Crystal record: VW3 (Cmmm)

This crystal was modelled from VMo3 (Cmmm; itself made from Mo by substitution) by replacing Mo by W.

PBEsol: plane-wave DFT (VASP), gave the structure
PET-OMat-S: machine-learned potential, relaxed for itself

Computing times, on virtual CPUs of a shared server
Method | k-points | One run
PBEsol (VASP) | 15×15×5 | 3.3 min on 1 CPU
SCAN (VASP) | 15×15×5 | 4.8 min on 2 CPUs
PET-OMat-S | n/a | under 1 s on 1 CPU
One run is the wall time to compute the 4-atom cell from scratch, at fixed geometry with those k-points, plus any analysis of its bands, orbitals and charges, which differs between methods.

The density of states is a broadened average over interpolated bands, and can be 20% or more from the value at the Fermi level itself. The Fermi velocity is from interpolated bands, which at times puts it 10 to 20% too low.

The crystal is orthorhombic (Cmmm). Its primitive cell in POSCAR format:
VW3
1.0
1.5565 -2.2189 0
1.5565 2.2189 0
0 0 8.7229
V W
1 3
Direct
0 0 0
0.5 0.5 0.243
0 0 0.5
0.5 0.5 0.757

Property | PBEsol | PET-OMat-S
Formation energy (eV/atom) | −0.054 | −0.049
Volume per atom (Å³) | 15.06 | 15.52
Bulk modulus (GPa) | n/a | 265
Density of states at E_F (states/eV per atom) | 0.48 | n/a
Mean Fermi velocity (10⁵ m/s) | 6.0 | n/a

It has no band gap in PBEsol, and the states at the Fermi level are mainly W d and V d. All-electron PBE in the program Elk has no result, as it failed a test of convergence.

At 0 K, PET-OMat-S finds no imaginary vibration in a supercell of 64 atoms.